Computed properties of TiTa2Ge2 (P4/mbm)

The starting structure is a calculated one from the Alexandria database (agm003024595).

We optimised the atoms and lattice with plane-wave r2SCAN in our DFT code, keeping the symmetry. We then ran the hybrid HSE06 (our DFT code) on the result. For comparison we relaxed it with PBEsol (our DFT code) and the machine-learned potential PET-MAD-S 1.6.

Computing times, on virtual CPUs of a shared AMD EPYC server
Method | k-points | One run
r2SCAN (our DFT code) | 5×5×9 | 46 s on 1 CPU
r2SCAN (VASP) | 5×5×9 | not given
PBEsol (our DFT code) | 5×5×9 | 25 s on 1 CPU
r2SCAN+SOC (our DFT code) | 5×5×9 | 66 s on 2 CPUs
v2-sregTM (VASP) | 5×5×9 | not given
HSE06 (our DFT code) | 5×5×9 | 96 s on 6 CPUs
HSEsol (our DFT code) | 5×5×9 | 81 s on 6 CPUs
PET-MAD-S 1.6 | n/a | under 1 s on 1 CPU
PBEsol+DMFT (w2dynamics) | 10×6×6 | not given
One run is the wall time to compute the 10-atom cell from scratch, at fixed geometry with those k-points, plus any analysis of its bands, orbitals and charges, which differs between methods. DMFT's k-points and times are for primitive cells, which can have fewer atoms, and one run covers its bands and all the iterations of its loop.

HSE06 tends to make a metal's bands too wide and its moments too large, so a GGA is often nearer to measurement. The density of states is a broadened average over interpolated bands, and can be 20% or more from the value at the Fermi level itself.

The crystal is tetragonal (P4/mbm). Its primitive cell in extended XYZ format, in Å:
10
Lattice="6.7441 0 0 0 6.7441 0 0 0 3.5674" pbc="T T T"
Ti 0 0 0
Ti 3.372 3.372 0
Ge 2.471 5.843 0
Ge 4.274 0.901 0
Ge 0.901 2.471 0
Ge 5.843 4.274 0
Ta 1.136 4.508 1.784
Ta 5.608 2.236 1.784
Ta 2.236 1.136 1.784
Ta 4.508 5.608 1.784

Formation energy (eV/atom): r2SCAN gives −0.475, PBEsol gives −0.497, PET-MAD-S 1.6 gives −0.461
Volume per atom (Å³): r2SCAN gives 16.23, PBEsol gives 15.98, PET-MAD-S 1.6 gives 16.23
Bulk modulus (GPa): PBEsol gives 189, PET-MAD-S 1.6 gives 157
Density of states at E_F (states/eV per atom): r2SCAN gives 0.30, HSE06 gives 0.23, PBEsol gives 0.34
Shear modulus (GPa): PBEsol gives 111, PET-MAD-S 1.6 gives 98
Debye temperature from elasticity (K): PBEsol gives 406, PET-MAD-S 1.6 gives 383

It has no band gap in r2SCAN, and the states at the Fermi level are mainly Ti d and Ta d. It has none in HSE06 or HSEsol either. Dynamical mean-field theory (PBEsol+DMFT in w2dynamics; U = 3.7 eV and J = 0.57 eV on Ti d) describes the paramagnet at 600 K. Such results depend on U and J. The paramagnet is a Fermi liquid. It has a mass enhancement of 1.1 and no large unscreened d moment.

At 0 K, PBEsol finds no imaginary vibration at the zone centre.